Relaxed structures: AuCuIn2Sn4

In AuCuIn2Sn4, every Sn atom was replaced by Si, Sb, Pb or Bi. Each began in the structure of AuCuIn2Sn4, and the atoms and the lattice relaxed within its symmetry.

AuCuIn2Sn4 (P3m1), relaxed in PBEsol (GPAW):
{"group": "P3m1", "cell": {"a": 4.332, "c": 11.863}, "sites": [["Au", "1a", 0, 0, 0.9812], ["Cu", "1a", 0, 0, 0.7564], ["In", "1a", 0, 0, 0.2381], ["In", "1a", 0, 0, 0.5236], ["Sn", "1b", "1/3", "2/3", 0.0858], ["Sn", "1b", "1/3", "2/3", 0.6729], ["Sn", "1c", "2/3", "1/3", 0.3806], ["Sn", "1c", "2/3", "1/3", 0.8614]]}

AuCuIn2Sn4 (P3m1), relaxed in BEEF-vdW (VASP):
{"group": "P3m1", "cell": {"a": 4.46, "c": 12.408}, "sites": [["Au", "1a", 0, 0, 0.9799], ["Cu", "1a", 0, 0, 0.7571], ["In", "1a", 0, 0, 0.2393], ["In", "1a", 0, 0, 0.5238], ["Sn", "1b", "1/3", "2/3", 0.0832], ["Sn", "1b", "1/3", "2/3", 0.6764], ["Sn", "1c", "2/3", "1/3", 0.381], ["Sn", "1c", "2/3", "1/3", 0.8594]]}

AuCuIn2Si4 (P3m1), unstable to distortion according to a learned potential, relaxed in PBEsol (GPAW):
{"group": "P3m1", "cell": {"a": 3.86, "c": 11.668}, "sites": [["Au", "1a", 0, 0, 0.9812], ["Cu", "1a", 0, 0, 0.7577], ["In", "1a", 0, 0, 0.2404], ["In", "1a", 0, 0, 0.5248], ["Si", "1b", "1/3", "2/3", 0.0814], ["Si", "1b", "1/3", "2/3", 0.6875], ["Si", "1c", "2/3", "1/3", 0.3813], ["Si", "1c", "2/3", "1/3", 0.8458]]}

AuCuIn2Si4 (P3m1), unstable to distortion according to a learned potential, relaxed in BEEF-vdW (VASP):
{"group": "P3m1", "cell": {"a": 3.897, "c": 12.191}, "sites": [["Au", "1a", 0, 0, 0.9788], ["Cu", "1a", 0, 0, 0.7581], ["In", "1a", 0, 0, 0.2451], ["In", "1a", 0, 0, 0.5256], ["Si", "1b", "1/3", "2/3", 0.0796], ["Si", "1b", "1/3", "2/3", 0.6905], ["Si", "1c", "2/3", "1/3", 0.3858], ["Si", "1c", "2/3", "1/3", 0.8364]]}

AuCuIn2Sb4 (P3m1), relaxed in PBEsol (GPAW):
{"group": "P3m1", "cell": {"a": 4.304, "c": 12.232}, "sites": [["Au", "1a", 0, 0, 0.9793], ["Cu", "1a", 0, 0, 0.754], ["In", "1a", 0, 0, 0.2404], ["In", "1a", 0, 0, 0.5206], ["Sb", "1b", "1/3", "2/3", 0.0831], ["Sb", "1b", "1/3", "2/3", 0.6759], ["Sb", "1c", "2/3", "1/3", 0.3839], ["Sb", "1c", "2/3", "1/3", 0.8629]]}

AuCuIn2Sb4 (P3m1), relaxed in BEEF-vdW (VASP):
{"group": "P3m1", "cell": {"a": 4.423, "c": 12.67}, "sites": [["Au", "1a", 0, 0, 0.9785], ["Cu", "1a", 0, 0, 0.7534], ["In", "1a", 0, 0, 0.2413], ["In", "1a", 0, 0, 0.519], ["Sb", "1b", "1/3", "2/3", 0.0788], ["Sb", "1b", "1/3", "2/3", 0.6803], ["Sb", "1c", "2/3", "1/3", 0.3877], ["Sb", "1c", "2/3", "1/3", 0.8611]]}

AuCuIn2Pb4 (P3m1), unstable to distortion according to a learned potential, relaxed in PBEsol (GPAW):
{"group": "P3m1", "cell": {"a": 4.626, "c": 11.3}, "sites": [["Au", "1a", 0, 0, 0.9851], ["Cu", "1a", 0, 0, 0.7548], ["In", "1a", 0, 0, 0.2405], ["In", "1a", 0, 0, 0.5195], ["Pb", "1b", "1/3", "2/3", 0.0905], ["Pb", "1b", "1/3", "2/3", 0.6682], ["Pb", "1c", "2/3", "1/3", 0.3776], ["Pb", "1c", "2/3", "1/3", 0.8638]]}

AuCuIn2Pb4 (P3m1), unstable to distortion according to a learned potential, relaxed in BEEF-vdW (VASP):
{"group": "P3m1", "cell": {"a": 4.821, "c": 11.695}, "sites": [["Au", "1a", 0, 0, 0.984], ["Cu", "1a", 0, 0, 0.756], ["In", "1a", 0, 0, 0.2404], ["In", "1a", 0, 0, 0.5201], ["Pb", "1b", "1/3", "2/3", 0.0892], ["Pb", "1b", "1/3", "2/3", 0.6698], ["Pb", "1c", "2/3", "1/3", 0.3767], ["Pb", "1c", "2/3", "1/3", 0.8638]]}

AuCuIn2Bi4 (P3m1), relaxed in PBEsol (GPAW):
{"group": "P3m1", "cell": {"a": 4.502, "c": 12.184}, "sites": [["Au", "1a", 0, 0, 0.9817], ["Bi", "1b", "1/3", "2/3", 0.0836], ["Bi", "1b", "1/3", "2/3", 0.6738], ["Bi", "1c", "2/3", "1/3", 0.3801], ["Bi", "1c", "2/3", "1/3", 0.8652], ["Cu", "1a", 0, 0, 0.7557], ["In", "1a", 0, 0, 0.2389], ["In", "1a", 0, 0, 0.521]]}

AuCuIn2Bi4 (P3m1), relaxed in BEEF-vdW (VASP):
{"group": "P3m1", "cell": {"a": 4.642, "c": 12.647}, "sites": [["Au", "1a", 0, 0, 0.9809], ["Bi", "1b", "1/3", "2/3", 0.08], ["Bi", "1b", "1/3", "2/3", 0.6776], ["Bi", "1c", "2/3", "1/3", 0.3827], ["Bi", "1c", "2/3", "1/3", 0.8634], ["Cu", "1a", 0, 0, 0.7558], ["In", "1a", 0, 0, 0.24], ["In", "1a", 0, 0, 0.5195]]}

AuCuIn2Pb4 (P3m1), held on the lattice of AuCuIn2Sn4, relaxed in r2SCAN (VASP):
{"group": "P3m1", "cell": {"a": 4.376, "c": 11.931}, "sites": [["Au", "1a", 0, 0, 0.981], ["Cu", "1a", 0, 0, 0.7565], ["In", "1a", 0, 0, 0.2392], ["In", "1a", 0, 0, 0.5227], ["Pb", "1b", "1/3", "2/3", 0.0944], ["Pb", "1b", "1/3", "2/3", 0.6659], ["Pb", "1c", "2/3", "1/3", 0.3796], ["Pb", "1c", "2/3", "1/3", 0.8607]]}

AuCuIn2Pb4 (P3m1), held on the lattice of AuCuIn2Sn4, relaxed in PBEsol (GPAW):
{"group": "P3m1", "cell": {"a": 4.333, "c": 11.859}, "sites": [["Au", "1a", 0, 0, 0.9815], ["Cu", "1a", 0, 0, 0.7565], ["In", "1a", 0, 0, 0.2386], ["In", "1a", 0, 0, 0.5226], ["Pb", "1b", "1/3", "2/3", 0.0944], ["Pb", "1b", "1/3", "2/3", 0.6655], ["Pb", "1c", "2/3", "1/3", 0.3798], ["Pb", "1c", "2/3", "1/3", 0.8611]]}

AuCuIn2Pb4 (P3m1), held on the lattice of AuCuIn2Sn4, relaxed in BEEF-vdW (VASP):
{"group": "P3m1", "cell": {"a": 4.459, "c": 12.414}, "sites": [["Au", "1a", 0, 0, 0.9799], ["Cu", "1a", 0, 0, 0.7573], ["In", "1a", 0, 0, 0.2393], ["In", "1a", 0, 0, 0.5232], ["Pb", "1b", "1/3", "2/3", 0.0935], ["Pb", "1b", "1/3", "2/3", 0.6674], ["Pb", "1c", "2/3", "1/3", 0.3798], ["Pb", "1c", "2/3", "1/3", 0.8596]]}
